Ta4OsFe3 (P4/mmm)

Ta4OsFe3 was built from Ta4RuFe3 (P4/mmm) by replacing Ru by Os.

Method
We optimised the atoms and lattice with plane-wave r2SCAN in our DFT code, keeping the symmetry. For comparison we relaxed it with the hybrid HSE06 (our DFT code) and PBEsol (our DFT code).

Computing times, on virtual CPUs of a shared Intel Xeon server
Method | k-points | One run
r2SCAN (our DFT code) | 9×9×6 | 3 min on 2 CPUs
PBEsol (our DFT code) | 9×9×6 | 2.4 min on 1 CPU
mBEEF (VASP) | 9×9×6 | not given
r2SCAN+rVV10 (our DFT code) | 9×9×6 | 3 min on 1 CPU
HSE06 (our DFT code) | 7×7×5 | 2.4 min on 8 CPUs
PBEsol+DMFT (w2dynamics) | 10×10×6 | not given
One run is the wall time to compute the 8-atom cell from scratch, at fixed geometry with those k-points, plus any analysis of its bands, orbitals and charges, which differs between methods. DMFT's k-points and times are for primitive cells, which can have fewer atoms, and one run covers its bands and all the iterations of its loop.

r2SCAN tends to overstate a metal's moments. HSE06 tends to make a metal's bands too wide and its moments too large, so a GGA is often nearer to measurement. The density of states is a broadened average over interpolated bands, and can be 20% or more from the value at the Fermi level itself. Bulk Ta4OsFe3 was computed with parallel spins. At its relaxed geometry under PBEsol, the lower of two antiparallel starts ends about 35 meV per magnetic atom higher, and no other order was tried. That test may not hold for r2SCAN, which finds much larger moments.

Structure
data_Ta4OsFe3
_symmetry_space_group_name_H-M 'P4/mmm'
_symmetry_Int_Tables_number 123
_cell_length_a 4.383
_cell_length_b 4.383
_cell_length_c 6.199
_cell_angle_alpha 90
_cell_angle_beta 90
_cell_angle_gamma 90
loop_
_atom_site_label
_atom_site_fract_x
_atom_site_fract_y
_atom_site_fract_z
Fe1 0 0 0
Fe2 0 0 0.5
Fe3 0.5 0.5 0
Os1 0.5 0.5 0.5
Ta1 0 0.5 0.245

Stability
At 0 K, PBEsol finds no imaginary vibration at the zone centre.

Properties
Formation energy (eV/atom): r2SCAN gives −0.167, PBEsol gives −0.213
Spin moment per atom (μB): r2SCAN gives 0.47, HSE06 gives 0.61, PBEsol gives 0.42
Volume per atom (Å³): r2SCAN gives 14.88, PBEsol gives 14.47
Bulk modulus (GPa): r2SCAN gives 233, PBEsol gives 252
Density of states at E_F (states/eV per atom): r2SCAN gives 0.56, HSE06 gives 0.59, PBEsol gives 0.67

It has no band gap in r2SCAN, and the states at the Fermi level are mainly Ta d and Fe d. It has none in HSE06 either. Dynamical mean-field theory (PBEsol+DMFT in w2dynamics; U = 6.6 eV and J = 0.82 eV on Fe d) describes the paramagnet at 600 K. Such results depend on U and J. The paramagnet is a metal whose quasiparticles are damped, so its mass enhancement is rough. It has a mass enhancement of 2.9 and unscreened d moments of up to 1.3 μB.